TiSn2PtSe8 (P2/m)

TiSn2PtSe8 was derived from ZrSn2PtSe8 (P2/m; itself made from PtSe2 by substitution) by replacing Zr by Ti.

How was it computed?
VASP relaxed the cell in HSE06+D3, with PBE PAW potentials (Ti_sv, Se, Sn_d, Pt), a 450 eV cutoff, Gaussian smearing of 0.02 eV, 25% exact exchange screened at 0.2 1/Å, and energies, forces and stresses corrected to twice the k-points along each axis by r2SCAN's change. A copy was also relaxed with r2SCAN+D3(BJ) (VASP).

Computing times, on virtual CPUs of a shared Intel Xeon server
Method | k-points | One run
HSE06+D3 (VASP) | 3×2×3 | 15 min on 16 CPUs
r2SCAN+D3(BJ) (VASP) | 4×3×4 | 4 min on 2 CPUs
r2SCAN+rVV10 (VASP) | 4×3×4 | 7.1 min on 1 CPU
PBE0 (VASP) | 2×2×2 | 4.9 min on 8 CPUs
One run is the wall time to compute the 12-atom cell from scratch, at fixed geometry with those k-points, plus any analysis of its bands, orbitals and charges, which differs between methods. Semilocal runs correct the energies, forces and stresses of HSE06+D3 (VASP) for a coarse k-mesh, and a single run's time leaves them out.

Spin-orbit coupling is left out of the properties listed below, though the crystal holds Pt. HSE06+D3 (VASP): In tests on layered crystals, this functional mostly had a layer's own lattice within 1%, but put the layers 2 to 3% too far apart. The HSE06+D3 k-mesh is coarse, which can put its gap about 0.05 eV off.

Where are the atoms?
The crystal is monoclinic (P2/m). Its primitive cell in POSCAR format:
TiSn2PtSe8
1.0
6.1675 0 -0.0005
0 7.3972 0
-0.0009 0 6.4858
Se Ti Sn Pt
8 1 2 1
Direct
0.2524 0 0.8206
0.7638 0.7442 0.6528
0.2387 0.5 0.8097
0.7638 0.2558 0.6528
0.2362 0.2558 0.3472
0.7476 0 0.1794
0.2362 0.7442 0.3472
0.7613 0.5 0.1903
0 0 0.5
0 0.751 0
0 0.249 0
0 0.5 0.5

What does the calculation predict?
Band gap (eV): HSE06+D3 gives 0.65, r2SCAN+D3(BJ) gives 0.14
Formation energy (eV/atom): r2SCAN+D3(BJ) gives −0.606
Volume per atom (Å³): HSE06+D3 gives 24.66, r2SCAN+D3(BJ) gives 24.37

In HSE06+D3 the valence edge is mainly Se p. PBE0 typically makes a semiconductor's gap 0.5 eV too wide. The hybrid PBE0 in the program VASP disagrees on the band gap, giving 1.29 eV. VdW-DF2 in the program VASP disagrees on the volume per atom, giving 27.50 Å³.

What is known of its stability?
At 0 K, vdW-DF2 in the program VASP finds it unstable, with imaginary vibration at the zone centre (down to 92i cm⁻¹).